Relaxed structures: Hf2ZrTaW4Si4

In Hf2ZrTaW4Si4, every Hf atom was replaced by Ti, V or Nb. Each began in the structure of Hf2ZrTaW4Si4, and the atoms and the lattice relaxed within its symmetry.

Hf2ZrTaW4Si4 (Amm2), relaxed in r2SCAN (our DFT code):
{"group": "Amm2", "cell": {"a": 8.843, "b": 5.084, "c": 8.482}, "sites": [["Hf", "2a", 0, 0, 0.1642], ["Hf", "2b", 0.5, 0, 0.6577], ["Si", "8f", 0.2531, 0.2479, 0.2512], ["Ta", "2b", 0.5, 0, 0.3296], ["W", "4c", 0.1644, 0, 0.5009], ["W", "4c", 0.3436, 0, 0.0009], ["Zr", "2a", 0, 0, 0.8399]]}

Hf2ZrTaW4Si4 (Amm2), relaxed in PBEsol (our DFT code):
{"group": "Amm2", "cell": {"a": 8.804, "b": 5.067, "c": 8.44}, "sites": [["Hf", "2a", 0, 0, 0.1639], ["Hf", "2b", 0.5, 0, 0.6574], ["Si", "8f", 0.2528, 0.2483, 0.2513], ["Ta", "2b", 0.5, 0, 0.33], ["W", "4c", 0.1635, 0, 0.5009], ["W", "4c", 0.3438, 0, 0.0009], ["Zr", "2a", 0, 0, 0.8401]]}

Hf2ZrTaW4Si4 (Amm2), relaxed in MS-B86bl (VASP):
{"group": "Amm2", "cell": {"a": 8.834, "b": 5.088, "c": 8.462}, "sites": [["Hf", "2a", 0, 0, 0.1648], ["Hf", "2b", 0.5, 0, 0.657], ["Si", "8f", 0.2531, 0.2484, 0.2513], ["Ta", "2b", 0.5, 0, 0.329], ["W", "4c", 0.164, 0, 0.5009], ["W", "4c", 0.3438, 0, 0.001], ["Zr", "2a", 0, 0, 0.84]]}

Hf2ZrTaW4Si4 (Amm2), relaxed in r2SCAN+SOC (our DFT code):
{"group": "Amm2", "cell": {"a": 8.842, "b": 5.076, "c": 8.493}, "sites": [["Hf", "2a", 0, 0, 0.1641], ["Hf", "2b", 0.5, 0, 0.6579], ["Si", "8f", 0.2531, 0.2479, 0.2512], ["Ta", "2b", 0.5, 0, 0.33], ["W", "4c", 0.1648, 0, 0.5009], ["W", "4c", 0.3435, 0, 0.0008], ["Zr", "2a", 0, 0, 0.8398]]}

Hf2ZrTaW4Si4 (Amm2), relaxed in HSE06 (our DFT code):
{"group": "Amm2", "cell": {"a": 8.818, "b": 5.088, "c": 8.48}, "sites": [["Hf", "2a", 0, 0, 0.1644], ["Hf", "2b", 0.5, 0, 0.658], ["Si", "8f", 0.253, 0.2481, 0.2515], ["Ta", "2b", 0.5, 0, 0.3283], ["W", "4c", 0.1651, 0, 0.5009], ["W", "4c", 0.3427, 0, 0.0014], ["Zr", "2a", 0, 0, 0.8386]]}

Hf2ZrTaW4Si4 (Amm2), relaxed in optB88-vdW (SIESTA):
{"group": "Amm2", "cell": {"a": 8.894, "b": 5.14, "c": 8.539}, "sites": [["Hf", "2a", 0, 0, 0.1645], ["Hf", "2b", 0.5, 0, 0.6565], ["Si", "8f", 0.253, 0.2482, 0.2514], ["Ta", "2b", 0.5, 0, 0.3297], ["W", "4c", 0.1618, 0, 0.5011], ["W", "4c", 0.3454, 0, 0.0008], ["Zr", "2a", 0, 0, 0.84]]}

Ti2ZrTaW4Si4 (Amm2), relaxed in PBEsol (our DFT code):
{"group": "Amm2", "cell": {"a": 8.643, "b": 5.0, "c": 8.352}, "sites": [["Si", "8f", 0.2526, 0.249, 0.2465], ["Ta", "2b", 0.5, 0, 0.3384], ["Ti", "2a", 0, 0, 0.1729], ["Ti", "2b", 0.5, 0, 0.6644], ["W", "4c", 0.1623, 0, 0.4979], ["W", "4c", 0.3451, 0, 0.9976], ["Zr", "2a", 0, 0, 0.8473]]}

Ti2ZrTaW4Si4 (Amm2), relaxed in r2SCAN+SOC (our DFT code):
{"group": "Amm2", "cell": {"a": 8.686, "b": 5.01, "c": 8.4}, "sites": [["Si", "8f", 0.2529, 0.2488, 0.2467], ["Ta", "2b", 0.5, 0, 0.3375], ["Ti", "2a", 0, 0, 0.1729], ["Ti", "2b", 0.5, 0, 0.664], ["W", "4c", 0.1634, 0, 0.4982], ["W", "4c", 0.345, 0, 0.9978], ["Zr", "2a", 0, 0, 0.8468]]}

V2ZrTaW4Si4 (Amm2), relaxed in PBEsol (our DFT code):
{"group": "Amm2", "cell": {"a": 8.507, "b": 4.964, "c": 8.331}, "sites": [["Si", "8f", 0.2525, 0.2496, 0.2437], ["Ta", "2b", 0.5, 0, 0.3437], ["V", "2a", 0, 0, 0.1799], ["V", "2b", 0.5, 0, 0.6679], ["W", "4c", 0.1626, 0, 0.4956], ["W", "4c", 0.3446, 0, 0.9953], ["Zr", "2a", 0, 0, 0.8518]]}

V2ZrTaW4Si4 (Amm2), relaxed in r2SCAN+SOC (our DFT code):
{"group": "Amm2", "cell": {"a": 8.546, "b": 4.976, "c": 8.371}, "sites": [["Si", "8f", 0.2526, 0.2494, 0.2437], ["Ta", "2b", 0.5, 0, 0.3433], ["V", "2a", 0, 0, 0.1807], ["V", "2b", 0.5, 0, 0.6678], ["W", "4c", 0.1636, 0, 0.4957], ["W", "4c", 0.3444, 0, 0.9953], ["Zr", "2a", 0, 0, 0.8515]]}

Nb2ZrTaW4Si4 (Amm2), relaxed in PBEsol (our DFT code):
{"group": "Amm2", "cell": {"a": 8.663, "b": 5.036, "c": 8.424}, "sites": [["Nb", "2a", 0, 0, 0.1697], ["Nb", "2b", 0.5, 0, 0.6623], ["Si", "8f", 0.2526, 0.2485, 0.248], ["Ta", "2b", 0.5, 0, 0.3371], ["W", "4c", 0.1635, 0, 0.4989], ["W", "4c", 0.3442, 0, 0.9979], ["Zr", "2a", 0, 0, 0.845]]}

Nb2ZrTaW4Si4 (Amm2), relaxed in MS-B86bl (VASP):
{"group": "Amm2", "cell": {"a": 8.69, "b": 5.056, "c": 8.451}, "sites": [["Nb", "2a", 0, 0, 0.1709], ["Nb", "2b", 0.5, 0, 0.6622], ["Si", "8f", 0.2528, 0.2485, 0.248], ["Ta", "2b", 0.5, 0, 0.3365], ["W", "4c", 0.1644, 0, 0.4989], ["W", "4c", 0.344, 0, 0.9979], ["Zr", "2a", 0, 0, 0.8449]]}

Nb2ZrTaW4Si4 (Amm2), relaxed in r2SCAN+SOC (our DFT code):
{"group": "Amm2", "cell": {"a": 8.706, "b": 5.048, "c": 8.474}, "sites": [["Nb", "2a", 0, 0, 0.1706], ["Nb", "2b", 0.5, 0, 0.6624], ["Si", "8f", 0.2527, 0.2483, 0.248], ["Ta", "2b", 0.5, 0, 0.3366], ["W", "4c", 0.165, 0, 0.4989], ["W", "4c", 0.3438, 0, 0.9979], ["Zr", "2a", 0, 0, 0.8449]]}

Nb2ZrTaW4Si4 (Amm2), relaxed in HSE06 (our DFT code):
{"group": "Amm2", "cell": {"a": 8.665, "b": 5.053, "c": 8.454}, "sites": [["Nb", "2a", 0, 0, 0.1725], ["Nb", "2b", 0.5, 0, 0.6628], ["Si", "8f", 0.2525, 0.2488, 0.2478], ["Ta", "2b", 0.5, 0, 0.3363], ["W", "4c", 0.1655, 0, 0.4984], ["W", "4c", 0.3439, 0, 0.9978], ["Zr", "2a", 0, 0, 0.8446]]}

Nb2ZrTaW4Si4 (Amm2), relaxed in optB88-vdW (SIESTA):
{"group": "Amm2", "cell": {"a": 8.758, "b": 5.108, "c": 8.513}, "sites": [["Nb", "2a", 0, 0, 0.1701], ["Nb", "2b", 0.5, 0, 0.6612], ["Si", "8f", 0.2527, 0.2484, 0.248], ["Ta", "2b", 0.5, 0, 0.3376], ["W", "4c", 0.1619, 0, 0.499], ["W", "4c", 0.3457, 0, 0.9978], ["Zr", "2a", 0, 0, 0.8456]]}

Ti2ZrTaW4Si4 (Amm2), held on the lattice of Hf2ZrTaW4Si4, relaxed in r2SCAN (our DFT code):
{"group": "Amm2", "cell": {"a": 8.843, "b": 5.084, "c": 8.482}, "sites": [["Si", "8f", 0.2533, 0.2488, 0.2469], ["Ta", "2b", 0.5, 0, 0.3357], ["Ti", "2a", 0, 0, 0.1756], ["Ti", "2b", 0.5, 0, 0.6644], ["W", "4c", 0.1641, 0, 0.498], ["W", "4c", 0.3461, 0, 0.9977], ["Zr", "2a", 0, 0, 0.8455]]}

Ti2ZrTaW4Si4 (Amm2), held on the lattice of Hf2ZrTaW4Si4, relaxed in PBEsol (our DFT code):
{"group": "Amm2", "cell": {"a": 8.804, "b": 5.067, "c": 8.44}, "sites": [["Si", "8f", 0.253, 0.249, 0.2467], ["Ta", "2b", 0.5, 0, 0.3367], ["Ti", "2a", 0, 0, 0.1751], ["Ti", "2b", 0.5, 0, 0.6648], ["W", "4c", 0.1628, 0, 0.4978], ["W", "4c", 0.346, 0, 0.9975], ["Zr", "2a", 0, 0, 0.8459]]}

Ti2ZrTaW4Si4 (Amm2), held on the lattice of Hf2ZrTaW4Si4, relaxed in r2SCAN+SOC (our DFT code):
{"group": "Amm2", "cell": {"a": 8.842, "b": 5.076, "c": 8.493}, "sites": [["Si", "8f", 0.2533, 0.2488, 0.2469], ["Ta", "2b", 0.5, 0, 0.336], ["Ti", "2a", 0, 0, 0.175], ["Ti", "2b", 0.5, 0, 0.6642], ["W", "4c", 0.1644, 0, 0.4981], ["W", "4c", 0.3459, 0, 0.9978], ["Zr", "2a", 0, 0, 0.8455]]}
